Relaxed structures: Ge2TeSe

A uniaxial stress strained a sheet of Ge2TeSe along a shortest lattice vector. Positive strain is tensile. The atoms and the rest of the lattice relaxed, so that the only stress is the imposed one.

A sheet of Ge2TeSe, relaxed in PBE (VASP):
4
Lattice="0 -4.3737 0 4.1065 0 0 0 0 15.7576" pbc="T T F"
Te 3.08 -2.283 6.363
Ge 1.027 -0.339 6.675
Ge 3.08 -2.708 9.086
Se 1.027 -0.063 9.188

A sheet of Ge2TeSe, -1% uniaxial strain along a shortest lattice vector, relaxed in PBE (VASP):
4
Lattice="0 -4.409 0 4.065 0 0 0 0 15.7576" pbc="T T F"
Te 3.049 -2.297 6.364
Ge 1.016 -0.347 6.672
Ge 3.049 -2.733 9.089
Se 1.016 -0.06 9.186

A sheet of Ge2TeSe, +1% uniaxial strain along a shortest lattice vector, relaxed in PBE (VASP):
4
Lattice="0 -4.3452 0 4.1472 0 0 0 0 15.7576" pbc="T T F"
Te 3.11 -2.271 6.363
Ge 1.037 -0.334 6.676
Ge 3.11 -2.688 9.084
Se 1.037 -0.065 9.188

A sheet of Ge2TeSe, +2% uniaxial strain along a shortest lattice vector, relaxed in PBE (VASP):
4
Lattice="0 -4.3147 0 4.1882 0 0 0 0 15.7576" pbc="T T F"
Te 3.141 -2.258 6.363
Ge 1.047 -0.328 6.679
Ge 3.141 -2.667 9.081
Se 1.047 -0.067 9.189

A sheet of Ge2TeSe, +2% uniaxial strain along a shortest lattice vector, other dimensions held, relaxed in PBE (VASP):
4
Lattice="0 -4.3717 0 4.1882 0 0 0 0 15.7576" pbc="T T F"
Te 3.141 -2.274 6.375
Ge 1.047 -0.342 6.671
Ge 3.141 -2.719 9.087
Se 1.047 -0.056 9.179
